Relaxed structures: FeCoF4

One point defect at a time was put into FeCoF4: F vacancy (next to 2 Co and 1 Fe); Co vacancy; H interstitial. The perfect cell has 24 atoms. Its lattice was held, and the atoms relaxed.

A neutral F vacancy (next to 2 Co and 1 Fe) in FeCoF4 (Cmmm), 24-atom cell, spin-polarized, relaxed in PBE (GPAW):
{"group": "Imm2", "cell": {"a": 6.787, "b": 12.974, "c": 6.69}, "sites": [["Co", "4d", 0, 0.1261, 0.003], ["Co", "4d", 0, 0.3865, 0.9855], ["F", "2a", 0, 0, 0.2008], ["F", "2a", 0, 0, 0.8019], ["F", "2b", 0, 0.5, 0.1923], ["F", "4d", 0, 0.2482, 0.2045], ["F", "4d", 0, 0.2532, 0.7995], ["F", "8e", 0.2001, 0.3794, 0.5084], ["F", "8e", 0.2038, 0.122, 0.4953], ["Fe", "2a", 0, 0, 0.5015], ["Fe", "2b", 0, 0.5, 0.5051], ["Fe", "4d", 0, 0.2512, 0.4992]]}

A neutral Co vacancy in FeCoF4 (Cmmm), 24-atom cell, spin-polarized, relaxed in PBE (GPAW):
{"group": "Immm", "cell": {"a": 6.69, "b": 6.787, "c": 12.974}, "sites": [["Co", "2d", 0, 0.5, 0], ["Co", "4j", 0, 0.5, 0.2568], ["F", "4g", 0, 0.1987, 0], ["F", "4h", 0, 0.1833, 0.5], ["F", "8l", 0, 0.1911, 0.2576], ["F", "8m", 0.1912, 0.5, 0.1273], ["F", "8m", 0.215, 0.5, 0.3594], ["Fe", "4i", 0, 0, 0.126], ["Fe", "4i", 0, 0, 0.3801]]}
